Monoclinic Sn3Pb3STe5 from first principles

Sn3Pb3STe5 was derived from Sn3Ge3STe5 (Cm; itself made from GeTe by substitution) by replacing Ge by Pb.

GPAW relaxed the cell in PBEsol, with GPAW's PBE PAW data sets, plane waves to 550 eV, Gaussian smearing of 0.02 eV. That geometry also served for the hybrid HSE06 (VASP). A copy was also relaxed with the machine-learned potential PET-OMAD-S.

Computing times, on virtual CPUs of a shared Intel Xeon server
Method | k-points | One run
PBEsol (GPAW) | 6×4×6 | 5 min on 8 CPUs
r2SCAN (VASP) | 6×4×6 | not given
M05-2X (VASP) | 3×2×3 | not given
HSE06 (VASP) | 3×2×3 | not given
PET-OMAD-S | n/a | under 1 s on 1 CPU
One run is the wall time to compute the 12-atom cell from scratch, at fixed geometry with those k-points, plus any analysis of its bands, orbitals and charges, which differs between methods.

Spin-orbit coupling is left out of the properties listed below, though the crystal holds Pb and Te. The formation energy's elemental references include the S8 molecule.

data_Sn3Pb3STe5
_symmetry_space_group_name_H-M 'Cm'
_symmetry_Int_Tables_number 8
_cell_length_a 22.996
_cell_length_b 4.434
_cell_length_c 7.679
_cell_angle_alpha 90
_cell_angle_beta 109.49
_cell_angle_gamma 90
loop_
_atom_site_label
_atom_site_fract_x
_atom_site_fract_y
_atom_site_fract_z
S1 0.0836 0 0.3844
Pb1 0.5134 0 0.4789
Pb2 0.3389 0 0.6478
Pb3 0.1648 0 0.805
Sn1 0.0066 0 0.0196
Sn2 0.8356 0 0.1656
Sn3 0.6639 0 0.3283
Te1 0.9247 0 0.5705
Te2 0.4143 0 0.0732
Te3 0.2431 0 0.2289
Te4 0.7513 0 0.7378
Te5 0.5809 0 0.9132

Property | Method and value
Band gap (eV) | PBEsol gives 0.17, HSE06 gives 0.44
Formation energy (eV/atom) | PBEsol gives −0.337, PET-OMAD-S gives −0.348
Volume per atom (Å³) | PBEsol gives 30.75, PET-OMAD-S gives 30.87
Bulk modulus (GPa) | PET-OMAD-S gives 41

The PBEsol gap is so narrow that the bands may be crossed or inverted. GAM in the program VASP has no result, as it relaxes the parent to another structure.

At 0 K, PET-OMAD-S finds no imaginary vibration in a supercell of 24 atoms.